Relaxed structures: TiP2S6

In TiP2S6, a fraction x of the P atoms was replaced by As. Every composition used one cell of 9 atoms with 2 of these sites, and the atoms and the lattice relaxed.

TiP2S6 (R3), relaxed in LDA (GPAW):
{"group": "R3", "cell": {"a": 5.932, "c": 18.293}, "sites": [["P", "3a", 0, 0, 0.6079], ["P", "3a", 0, 0, 0.7257], ["S", "9b", 0.0381, 0.3486, 0.5798], ["S", "9b", 0.0416, 0.6909, 0.7535], ["Ti", "3a", 0, 0, 0.9996]]}

TiP2S6 (R3), relaxed in optB88-vdW (SIESTA):
{"group": "R3", "cell": {"a": 6.041, "c": 18.941}, "sites": [["P", "3a", 0, 0, 0.2752], ["P", "3a", 0, 0, 0.3912], ["S", "9b", 0.0149, 0.3661, 0.752], ["S", "9b", 0.0163, 0.6482, 0.5814], ["Ti", "3a", 0, 0, 0.0002]]}

TiAsPS6 (R3), relaxed in rVV10 (our DFT code):
{"group": "R3", "cell": {"a": 6.172, "c": 19.111}, "sites": [["As", "3a", 0, 0, 0.2743], ["P", "3a", 0, 0, 0.3951], ["S", "9b", 0.0097, 0.7121, 0.9133], ["S", "9b", 0.0126, 0.381, 0.7529], ["Ti", "3a", 0, 0, 0.9989]]}

TiAsPS6 (R3), relaxed in r2SCAN+D3(BJ) (our DFT code):
{"group": "R3", "cell": {"a": 6.089, "c": 19.062}, "sites": [["As", "3a", 0, 0, 0.7247], ["P", "3a", 0, 0, 0.606], ["S", "9b", 0.0432, 0.6782, 0.7521], ["S", "9b", 0.0448, 0.3443, 0.5818], ["Ti", "3a", 0, 0, 0.0009]]}

TiAsPS6 (R3), relaxed in LDA (GPAW):
{"group": "R3", "cell": {"a": 6.041, "c": 18.3}, "sites": [["As", "3a", 0, 0, 0.2724], ["P", "3a", 0, 0, 0.396], ["S", "9b", 0.0102, 0.7165, 0.9111], ["S", "9b", 0.016, 0.3829, 0.755], ["Ti", "3a", 0, 0, 0.9999]]}

TiAsPS6 (R3), relaxed in r2SCAN+D3(BJ)-ATM (our DFT code):
{"group": "R3", "cell": {"a": 6.101, "c": 19.198}, "sites": [["As", "3a", 0, 0, 0.7243], ["P", "3a", 0, 0, 0.6064], ["S", "9b", 0.0445, 0.6795, 0.7516], ["S", "9b", 0.0464, 0.3443, 0.5822], ["Ti", "3a", 0, 0, 0.001]]}

TiAsPS6 (R3), relaxed in optB88-vdW (SIESTA):
{"group": "R3", "cell": {"a": 6.162, "c": 19.027}, "sites": [["As", "3a", 0, 0, 0.7264], ["P", "3a", 0, 0, 0.6046], ["S", "9b", 0.0422, 0.3481, 0.5802], ["S", "9b", 0.0438, 0.6682, 0.7536], ["Ti", "3a", 0, 0, 0.0006]]}

TiAs2S6 (R3), relaxed in rVV10 (our DFT code):
{"group": "R3", "cell": {"a": 6.28, "c": 19.272}, "sites": [["As", "3a", 0, 0, 0.2704], ["As", "3a", 0, 0, 0.3956], ["S", "9b", 0.0188, 0.7229, 0.9128], ["S", "9b", 0.0195, 0.298, 0.0874], ["Ti", "3a", 0, 0, 0.0003]]}

TiAs2S6 (R3), relaxed in r2SCAN+D3(BJ) (our DFT code):
{"group": "R3", "cell": {"a": 6.184, "c": 19.199}, "sites": [["As", "3a", 0, 0, 0.2717], ["As", "3a", 0, 0, 0.3945], ["S", "9b", 0.0191, 0.7182, 0.9142], ["S", "9b", 0.02, 0.3022, 0.086], ["Ti", "3a", 0, 0, 0.0001]]}

TiAs2S6 (R3), relaxed in r2SCAN+D3(BJ)-ATM (our DFT code):
{"group": "R3", "cell": {"a": 6.197, "c": 19.33}, "sites": [["As", "3a", 0, 0, 0.272], ["As", "3a", 0, 0, 0.3941], ["S", "9b", 0.0206, 0.7199, 0.9146], ["S", "9b", 0.0215, 0.3021, 0.0856], ["Ti", "3a", 0, 0, 0.0001]]}
